Crystal record: Be4Mg3Se2Te5 (R3m)

Be4Mg3Se2Te5 was modelled from Hg4Zn3Se2Te5 (R3m; itself made from HgTe by substitution) by replacing Zn by Mg, then replacing Hg by Be.

How was it computed?
r2SCAN: meta-GGA DFT, gave the structure
HSE06: hybrid DFT, relaxed for itself
PBEsol: plane-wave DFT, relaxed for itself

Computing times, on virtual CPUs of a shared AMD EPYC server
Method | k-points | One run
r2SCAN | 7×7×7 | 1.8 min on 2 CPUs
PBEsol | 7×7×7 | 1.8 min on 1 CPU
r2SCAN+SOC | 7×7×7 | 82 s on 6 CPUs
revPBE0 | 4×4×4 | 92 s on 4 CPUs
HSE06 | 4×4×4 | 75 s on 4 CPUs
One run is the wall time to compute the 14-atom cell from scratch, at fixed geometry with those k-points, plus any analysis of its bands, orbitals and charges, which differs between methods. Semilocal runs correct the energies, forces and stresses of revPBE0 and HSE06 for a coarse k-mesh, and a single run's time leaves them out.

Spin-orbit coupling is left out of the properties listed below, though the crystal holds Te. The HSE06 k-mesh is coarse, which can put its gap about 0.1 eV off.

Where are the atoms?
The crystal is trigonal, R3m (No. 160, hexagonal axes), with a = 4.118 Å, c = 72.359 Å. Its sites are Mg 3a (0, 0, 0.7167), 3a (0, 0, 0.4316), 3a (0, 0, 0.2829); Se 3a (0, 0, 0.7520), 3a (0, 0, 0.8901); Te 3a (0, 0, 0.0327), 3a (0, 0, 0.4702), 3a (0, 0, 0.1815), 3a (0, 0, 0.5990), 3a (0, 0, 0.3215); Be 3a (0, 0, 0.9991), 3a (0, 0, 0.1478), 3a (0, 0, 0.8593), 3a (0, 0, 0.5655).

What does the calculation predict?
Method | Band gap (eV) | Formation energy (eV/atom) | Volume per atom (Å³) | Bulk modulus (GPa)
r2SCAN | 2.17 | −0.743 | 25.30 | n/a
HSE06 | 2.48 | −0.742 | 25.08 | n/a
PBEsol | 1.54 | −0.577 | 24.74 | 50

In r2SCAN the gap is direct; the valence edge is mainly Te p. revPBE0 typically makes a semiconductor's gap 0.6 eV too wide. The hybrid revPBE0 in a DFT program disagrees on the band gap, giving 3.20 eV.

What is known of its stability?
At 0 K, r2SCAN finds no imaginary vibration at the zone centre.